Relaxed structures: MnCoGe

In MnCoGe, one Co atom in 12 was replaced by Mg, Mo or Bi. All runs used one cell of 36 atoms, in which the atoms and the lattice relaxed.

Mg substituting for Co in MnCoGe (P63/mmc), 1 in 12, spin-polarized, relaxed in PBEsol:
{"group": "P-62m", "cell": {"a": 7.002, "c": 10.118}, "sites": [["Co", "1a", 0, 0, 0], ["Co", "2c", "1/3", "2/3", 0], ["Co", "2d", "1/3", "2/3", 0.5], ["Co", "6i", 0, 0.3289, 0.2558], ["Ge", "2e", 0, 0, 0.2318], ["Ge", "3f", 0, 0.3324, 0], ["Ge", "3g", 0, 0.3509, 0.5], ["Ge", "4h", "1/3", "2/3", 0.2477], ["Mg", "1b", 0, 0, 0.5], ["Mn", "6i", 0, 0.6615, 0.123], ["Mn", "6i", 0, 0.666, 0.3723]]}

Mg substituting for Co in MnCoGe (P63/mmc), 1 in 12, spin-polarized, relaxed in r2SCAN (doubtful):
{"group": "P-62m", "cell": {"a": 7.103, "c": 10.706}, "sites": [["Co", "1a", 0, 0, 0], ["Co", "2c", "1/3", "2/3", 0], ["Co", "2d", "1/3", "2/3", 0.5], ["Co", "6i", 0, 0.3286, 0.2574], ["Ge", "2e", 0, 0, 0.2313], ["Ge", "3f", 0, 0.3314, 0], ["Ge", "3g", 0, 0.3495, 0.5], ["Ge", "4h", "1/3", "2/3", 0.2465], ["Mg", "1b", 0, 0, 0.5], ["Mn", "6i", 0, 0.6615, 0.1246], ["Mn", "6i", 0, 0.6621, 0.3721]]}

Mo substituting for Co in MnCoGe (P63/mmc), 1 in 12, spin-polarized, relaxed in PBEsol:
{"group": "P-62m", "cell": {"a": 7.029, "c": 10.039}, "sites": [["Co", "1b", 0, 0, 0.5], ["Co", "2c", "1/3", "2/3", 0], ["Co", "2d", "1/3", "2/3", 0.5], ["Co", "6i", 0, 0.3307, 0.2479], ["Ge", "2e", 0, 0, 0.2597], ["Ge", "3f", 0, 0.3511, 0], ["Ge", "3g", 0, 0.333, 0.5], ["Ge", "4h", "1/3", "2/3", 0.2499], ["Mn", "6i", 0, 0.6627, 0.3748], ["Mn", "6i", 0, 0.6648, 0.125], ["Mo", "1a", 0, 0, 0]]}

Mo substituting for Co in MnCoGe (P63/mmc), 1 in 12, spin-polarized, relaxed in r2SCAN (doubtful):
{"group": "P-62m", "cell": {"a": 7.102, "c": 10.663}, "sites": [["Co", "1a", 0, 0, 0], ["Co", "2c", "1/3", "2/3", 0], ["Co", "2d", "1/3", "2/3", 0.5], ["Co", "6i", 0, 0.3314, 0.2513], ["Ge", "2e", 0, 0, 0.2474], ["Ge", "3f", 0, 0.3337, 0], ["Ge", "3g", 0, 0.3475, 0.5], ["Ge", "4h", "1/3", "2/3", 0.2491], ["Mn", "6i", 0, 0.6606, 0.3732], ["Mn", "6i", 0, 0.6655, 0.1244], ["Mo", "1b", 0, 0, 0.5]]}

Bi substituting for Co in MnCoGe (P63/mmc), 1 in 12, spin-polarized, relaxed in PBEsol:
36
Lattice="6.0546 -3.498 0.0056 0 -6.996 0.0113 0 0.0167 -10.679" pbc="T T T"
Co 2.011 -8.125 -9.977
Co 4.033 -4.627 -9.982
Bi 6.049 -8.165 -9.41
Ge 2.392 -6.011 -9.089
Ge 6.049 -5.408 -9.116
Ge 3.653 -2.513 -9.095
Mn 6.049 -10.393 -7.809
Mn 4.119 -7.054 -7.807
Mn 1.926 -3.556 -7.812
Co 2.03 -5.84 -6.718
Co 6.049 -5.811 -6.735
Co 4.014 -2.342 -6.724
Ge 4.033 -4.664 -6.452
Ge 2.011 -1.166 -6.458
Ge 6.049 -8.16 -6.349
Mn 4.02 -6.985 -5.282
Mn 2.024 -3.487 -5.287
Mn 6.049 -3.509 -5.289
Ge 2.014 -5.825 -4.154
Ge 6.049 -5.824 -4.152
Ge 4.031 -2.327 -4.159
Co 6.049 -8.157 -3.981
Co 4.03 -4.658 -3.98
Co 2.014 -1.16 -3.986
Mn 2.011 -3.49 -2.754
Mn 6.049 -10.486 -2.749
Mn 4.033 -6.988 -2.748
Ge 6.049 -8.157 -1.637
Ge 2.017 -8.149 -1.619
Ge 4.027 -4.651 -1.625
Co 2.037 -5.831 -0.851
Co 6.049 -5.795 -0.881
Co 4.007 -2.333 -0.857
Mn 6.049 -10.467 -0.137
Mn 4.064 -6.996 -0.128
Mn 1.981 -3.498 -0.133

Bi substituting for Co in MnCoGe (P63/mmc), 1 in 12, spin-polarized, relaxed in r2SCAN (doubtful):
36
Lattice="6.1225 -3.5357 -0.0005 0 -7.0714 -0.001 0 -0.0029 -11.2732" pbc="T T T"
Co 4.076 -4.72 -10.462
Co 2.037 -1.185 -10.461
Bi 6.117 -8.253 -10.33
Ge 2.389 -6.104 -9.532
Ge 6.117 -5.486 -9.532
Ge 3.723 -2.568 -9.532
Mn 6.117 -10.411 -8.313
Mn 4.251 -7.17 -8.312
Mn 1.861 -3.634 -8.312
Co 2.055 -5.905 -7.097
Co 6.117 -5.87 -7.095
Co 4.057 -2.369 -7.097
Ge 4.076 -4.714 -6.805
Ge 2.037 -1.179 -6.804
Ge 6.117 -8.251 -6.744
Mn 4.047 -7.055 -5.623
Mn 6.117 -3.57 -5.623
Mn 2.065 -3.519 -5.623
Ge 4.084 -9.425 -4.43
Ge 2.029 -5.889 -4.43
Ge 6.117 -5.902 -4.429
Co 6.117 -8.251 -4.315
Co 4.077 -4.715 -4.161
Co 2.036 -1.179 -4.16
Mn 4.023 -7.041 -2.894
Mn 6.117 -3.598 -2.893
Mn 2.089 -3.505 -2.893
Ge 6.117 -8.251 -1.942
Ge 4.076 -4.714 -1.628
Ge 2.036 -1.179 -1.628
Co 4.14 -9.393 -0.829
Co 6.117 -5.967 -0.831
Co 1.972 -5.857 -0.829
Mn 3.956 -7.003 -0.165
Mn 6.117 -3.676 -0.164
Mn 2.156 -3.467 -0.165
